Relaxed structures: AuIn

In AuIn, every Au atom was replaced by Cu or Ag. Each began in the structure of AuIn, and the atoms and the lattice relaxed within its symmetry.

AuIn (R-3m), unstable to distortion according to a learned potential, relaxed in PBEsol (GPAW):
{"group": "R-3m", "cell": {"a": 3.622, "c": 11.388}, "sites": [["Au", "3b", 0, 0, 0.5], ["In", "3a", 0, 0, 0]]}

CuIn (R-3m), unstable to distortion according to a learned potential, relaxed in PBEsol (GPAW):
{"group": "R-3m", "cell": {"a": 3.121, "c": 12.358}, "sites": [["Cu", "3b", 0, 0, 0.5], ["In", "3a", 0, 0, 0]]}

AgIn (R-3m), unstable to distortion according to a learned potential, relaxed in PBEsol (GPAW):
{"group": "R-3m", "cell": {"a": 3.154, "c": 13.82}, "sites": [["Ag", "3b", 0, 0, 0.5], ["In", "3a", 0, 0, 0]]}

CuIn (R-3m), held on the lattice of AuIn, relaxed in PBEsol (GPAW):
{"group": "R-3m", "cell": {"a": 3.621, "c": 11.389}, "sites": [["Cu", "3b", 0, 0, 0.5], ["In", "3a", 0, 0, 0]]}
